Monoclinic Ti2HgI4 from first principles

This crystal was modelled from Ti2HgBr4 (C2/m) by replacing Br by I.

How was it computed?
The geometry is from r2SCAN (our DFT code, 500 eV cutoff) under symmetry constraints. Single-point runs followed with the hybrid HSE06 (VASP) and the hybrid HSEsol (VASP). Values from PBEsol (our DFT code) follow a separate relaxation.

Computing times, on virtual CPUs of a shared AMD EPYC server
Method | k-points | One run
r2SCAN (our DFT code) | 7×4×7 | 2.1 min on 1 CPU
r2SCAN (VASP) | 7×4×7 | not given
PBEsol (our DFT code) | 7×4×7 | 75 s on 1 CPU
revTPSS (VASP) | 7×4×7 | not given
HSEsol (VASP) | 4×2×4 | not given
HSE06 (Quantum ESPRESSO) | 4×2×4 | not given
HSE06 (VASP) | 4×2×4 | not given
One run is the wall time to compute the 7-atom cell from scratch, at fixed geometry with those k-points, plus any analysis of its bands, orbitals and charges, which differs between methods.

Spin-orbit coupling is left out of the properties listed below, though the crystal holds Hg and I. The formation energy's elemental references include the I2 molecule. HSEsol is HSE06's screened hybrid on PBEsol in place of PBE. A review of the runs doubts the band gap from PBEsol (our DFT code), as a threshold in the analysis may have set a very small gap to zero, or decided whether a gap counts as direct.

What does the calculation predict?
Property | Method and value
Band gap (eV) | r2SCAN gives 0.10, HSE06 gives 0.33, PBEsol gives 0.00, HSEsol gives 0.33
Formation energy (eV/atom) | r2SCAN gives −0.805, PBEsol gives −0.788
Volume per atom (Å³) | r2SCAN gives 35.59, PBEsol gives 32.56
Bulk modulus (GPa) | PBEsol gives 14
Shear modulus (GPa) | PBEsol gives 9
Debye temperature from elasticity (K) | PBEsol gives 131

The machine-learned potential SevenNet-0 has no result, as it relaxes the crystal to another structure.

What is known of its stability?
At 0 K, r2SCAN finds no imaginary vibration at the zone centre.

Where are the atoms?
data_Ti2HgI4
_symmetry_space_group_name_H-M 'C2/m'
_symmetry_Int_Tables_number 12
_cell_length_a 19.949
_cell_length_b 3.74
_cell_length_c 6.68
_cell_angle_alpha 90
_cell_angle_beta 91.45
_cell_angle_gamma 90
loop_
_atom_site_label
_atom_site_fract_x
_atom_site_fract_y
_atom_site_fract_z
Ti1 0.2515 0 0.3206
I1 0.1476 0 0.5852
I2 0.6742 0 0.0879
Hg1 0 0 0